Crystal record: Cs2NaRuC6N6 (Fm-3m)

Cs2NaRuC6N6 was built from Cs2LiFeC6N6 (Fm-3m) by replacing Fe by Ru, then replacing Li by Na.

We optimised the atoms and lattice with plane-wave PBEsol in VASP, keeping the symmetry. For comparison we relaxed it with the machine-learned potential SevenNet-0.

Computing times, on virtual CPUs of a shared Intel Xeon server
Method | k-points | One run
PBEsol (VASP) | 5×5×5 | not given
SCAN+rVV10 (VASP) | 5×5×5 | not given
r2SCAN (VASP) | 5×5×5 | not given
SevenNet-0 | n/a | under 1 s on 1 CPU
PBEsol+DMFT (w2dynamics) | 6×6×6 | 30 min on 8 CPUs
One run is the wall time to compute the 16-atom cell from scratch, at fixed geometry with those k-points, plus any analysis of its bands, orbitals and charges, which differs between methods. DMFT's k-points and times are for primitive cells, which can have fewer atoms, and one run covers its bands and all the iterations of its loop.

A machine-learned potential finds that this structure, once disturbed, distorts and gains at least 16 meV per atom. The formation energy's elemental references include diamond-cubic C. The density of states is a broadened average over interpolated bands, and can be 20% or more from the value at the Fermi level itself. The spins were started parallel, and another order may lie lower.

The crystal is cubic (Fm-3m). Its primitive cell in POSCAR format:
Cs2NaRuC6N6
1.0
0 5.5757 5.5757
5.5757 0 5.5757
5.5757 5.5757 0
Na C N Ru Cs
1 6 6 1 2
Direct
0 0 0
0.6798 0.3202 0.3202
0.3202 0.6798 0.6798
0.3202 0.6798 0.3202
0.6798 0.3202 0.6798
0.3202 0.3202 0.6798
0.6798 0.6798 0.3202
0.7853 0.2147 0.2147
0.2147 0.7853 0.7853
0.2147 0.7853 0.2147
0.7853 0.2147 0.7853
0.2147 0.2147 0.7853
0.7853 0.7853 0.2147
0.5 0.5 0.5
0.25 0.25 0.25
0.75 0.75 0.75

Formation energy (eV/atom): PBEsol gives −0.079, SevenNet-0 gives −0.278
Spin moment per atom (μB): PBEsol gives 0.06
Volume per atom (Å³): PBEsol gives 21.67, SevenNet-0 gives 23.01
Density of states within 0.4 eV of E_F (states/eV per atom): PBEsol gives 0.35

It has no band gap in PBEsol, and the states at the Fermi level are mainly Ru d and N p. The hybrid HSE06 in the program VASP has no result, as it failed a test of convergence. Dynamical mean-field theory (PBEsol+DMFT in w2dynamics; U = 4.8 eV and J = 0.62 eV on Ru d; a static U of 6 eV on N p) describes the paramagnet at 600 K. Such results depend on U and J, and a gap is typically 0.6 eV off. The paramagnet is an insulator, whose states are 57% Ru d just below the gap and 65% just above. It has a gap of about 0.4 eV and unscreened d moments of up to 0.8 μB.

At 0 K, SevenNet-0 finds it unstable, with imaginary vibration at the zone centre (down to 63i cm⁻¹).